Relaxed structures: Sc3ZnAl3Ge2

One point defect at a time was put into Sc3ZnAl3Ge2: Ge vacancy; Al interstitial; Sc interstitial. The perfect cell has 27 atoms. Its lattice was held, and the atoms relaxed.

Sc3ZnAl3Ge2 (P31m), relaxed in r2SCAN:
{"group": "P31m", "cell": {"a": 6.801, "c": 3.944}, "sites": [["Al", "3c", 0, 0.755, 0.4998], ["Ge", "2b", "1/3", "2/3", 0.5003], ["Sc", "3c", 0, 0.4, 0.0001], ["Zn", "1a", 0, 0, 0.9998]]}

Sc3ZnAl3Ge2 (P31m), relaxed in PBEsol:
{"group": "P31m", "cell": {"a": 6.774, "c": 3.908}, "sites": [["Al", "3c", 0, 0.7536, 0.5002], ["Ge", "2b", "1/3", "2/3", 0.4998], ["Sc", "3c", 0, 0.3998, 0.9999], ["Zn", "1a", 0, 0, 0.0003]]}

A neutral Ge vacancy in Sc3ZnAl3Ge2 (P31m), 27-atom cell, relaxed in r2SCAN:
{"group": "R3", "cell": {"a": 11.78, "c": 11.833}, "sites": [["Al", "9b", 0.0784, 0.2521, 0.5007], ["Al", "9b", 0.0813, 0.2488, 0.1649], ["Al", "9b", 0.0816, 0.2515, 0.8342], ["Ge", "3a", 0, 0, 0.495], ["Ge", "3a", 0, 0, 0.8391], ["Ge", "9b", 0.0005, 0.6649, 0.1668], ["Sc", "9b", 0.1969, 0.1334, 0.6671], ["Sc", "9b", 0.1975, 0.1353, 0.3294], ["Sc", "9b", 0.1998, 0.7338, 0.6701], ["Zn", "9b", 0.0014, 0.3367, 0.9998]]}

A neutral Ge vacancy in Sc3ZnAl3Ge2 (P31m), 27-atom cell, relaxed in PBEsol:
{"group": "R3", "cell": {"a": 11.733, "c": 11.723}, "sites": [["Al", "9b", 0.0786, 0.2515, 0.8344], ["Al", "9b", 0.0809, 0.2465, 0.4983], ["Al", "9b", 0.0821, 0.4977, 0.8338], ["Ge", "3a", 0, 0, 0.1718], ["Ge", "3a", 0, 0, 0.829], ["Ge", "9b", 0.0008, 0.6652, 0.5001], ["Sc", "9b", 0.1973, 0.1353, 0.6632], ["Sc", "9b", 0.1975, 0.1332, 0.0004], ["Sc", "9b", 0.1996, 0.7337, 0.003], ["Zn", "9b", 0.0013, 0.3312, 0.6665]]}

A neutral Al interstitial in Sc3ZnAl3Ge2 (P31m), 27-atom cell, relaxed in r2SCAN:
28
Lattice="3.4005 5.8898 -3.9444 3.4005 -5.8898 -3.9444 -6.801 0 -3.9444" pbc="T T T"
Al -0.935 -1.436 -9.945
Al 1.591 0.016 -9.882
Al -0.936 1.472 -9.946
Sc 4.377 0.016 -8.073
Sc 1.181 -2.413 -7.973
Sc 1.18 2.446 -7.973
Sc -2.151 -3.471 -7.911
Sc -2.853 0.019 -7.895
Al -0.246 0.018 -7.885
Sc -2.152 3.507 -7.913
Zn 2.076 0.016 -7.489
Ge -3.551 -1.935 -5.973
Ge 3.277 -1.843 -5.992
Ge 3.275 1.877 -5.995
Ge -3.552 1.972 -5.973
Al 2.5 -4.317 -5.945
Ge -0.089 -3.89 -5.944
Al -1.001 -1.454 -5.866
Al -1.001 1.489 -5.866
Ge -0.088 3.923 -5.944
Al 2.5 4.354 -5.945
Al 1.415 0.017 -5.311
Zn -6.665 0.02 -4.035
Sc -3.045 0.017 -3.964
Sc 1.212 -2.369 -3.947
Zn -0.429 0.019 -3.853
Sc 1.212 2.404 -3.946
Al 1.538 0.018 -2.189

A neutral Al interstitial in Sc3ZnAl3Ge2 (P31m), 27-atom cell, relaxed in PBEsol:
28
Lattice="3.3872 5.8667 -3.9075 3.3872 -5.8667 -3.9075 -6.7743 0 -3.9075" pbc="T T T"
Al -0.934 -1.44 -9.86
Al -0.933 1.475 -9.86
Al 1.586 0.018 -9.811
Sc 4.369 0.018 -7.993
Sc 1.17 -2.403 -7.889
Sc 1.169 2.436 -7.888
Sc -2.14 -3.457 -7.84
Sc -2.835 0.017 -7.818
Al -0.247 0.017 -7.81
Sc -2.14 3.493 -7.84
Zn 2.07 0.017 -7.428
Al 2.488 -4.288 -5.886
Ge -0.094 -3.886 -5.879
Ge -3.539 -1.929 -5.919
Ge 3.264 -1.827 -5.937
Ge 3.264 1.862 -5.937
Ge -3.539 1.964 -5.919
Ge -0.094 3.921 -5.879
Al 2.488 4.323 -5.888
Al -1.001 -1.463 -5.805
Al -1.001 1.498 -5.807
Al 1.427 0.018 -5.244
Zn -6.638 0.018 -4.009
Sc 1.206 -2.365 -3.912
Sc -3.035 0.017 -3.933
Sc 1.207 2.4 -3.912
Zn -0.433 0.019 -3.814
Al 1.542 0.017 -2.177

A neutral Sc interstitial in Sc3ZnAl3Ge2 (P31m), 27-atom cell, relaxed in r2SCAN:
28
Lattice="3.4005 5.8898 -3.9444 3.4005 -5.8898 -3.9444 -6.801 0 -3.9444" pbc="T T T"
Al -0.869 -1.522 -9.927
Al -0.882 1.34 -9.751
Al 1.603 -0.102 -9.749
Sc 1.383 -2.548 -7.957
Sc 4.146 -0.182 -7.979
Sc -2.902 -0.089 -7.968
Sc 1.313 2.26 -7.968
Sc -2.236 3.501 -8.005
Zn -3.376 -5.873 -7.874
Zn -0.142 -0.274 -7.945
Sc -2.016 -3.489 -7.791
Al -1.043 1.501 -6.454
Al 1.795 -0.162 -6.36
Ge 3.446 -2.06 -5.975
Ge -3.489 1.946 -5.966
Ge 3.328 1.851 -6.02
Ge -0.039 3.799 -6.01
Ge -0.043 -3.988 -5.871
Ge -3.438 -2.038 -5.87
Al 2.557 -4.443 -5.788
Sc -0.812 -1.387 -5.64
Zn 1.171 -0.299 -4.128
Al -0.819 0.84 -4.131
Sc 1.409 2.405 -4.092
Sc 1.491 -2.755 -3.898
Sc -3.195 -0.095 -3.907
Al -0.811 -1.38 -2.557
Al 1.633 0.012 -1.916

A neutral Sc interstitial in Sc3ZnAl3Ge2 (P31m), 27-atom cell, relaxed in PBEsol:
28
Lattice="3.3872 5.8667 -3.9075 3.3872 -5.8667 -3.9075 -6.7743 0 -3.9075" pbc="T T T"
Al -0.873 -1.536 -9.858
Al 1.611 -0.101 -9.635
Al -0.885 1.346 -9.648
Sc 1.373 -2.535 -7.872
Zn -0.162 -0.308 -7.885
Sc 4.141 -0.182 -7.91
Sc -2.897 -0.092 -7.89
Sc 1.314 2.256 -7.901
Sc -2.234 3.491 -7.936
Zn -3.35 -5.838 -7.783
Sc -1.997 -3.457 -7.715
Al -1.019 1.491 -6.447
Al 1.779 -0.146 -6.337
Ge 3.309 1.848 -5.961
Ge 3.42 -2.04 -5.916
Ge -3.454 1.925 -5.901
Ge -0.036 3.772 -5.943
Ge -0.029 -3.964 -5.812
Ge -3.42 -2.019 -5.81
Al 2.56 -4.421 -5.726
Sc -0.811 -1.387 -5.585
Zn 1.161 -0.293 -4.1
Al -0.846 0.848 -4.113
Sc 1.397 2.386 -4.046
Sc 1.491 -2.744 -3.854
Sc -3.198 -0.105 -3.852
Al -0.814 -1.385 -2.513
Al 1.634 0.01 -1.888
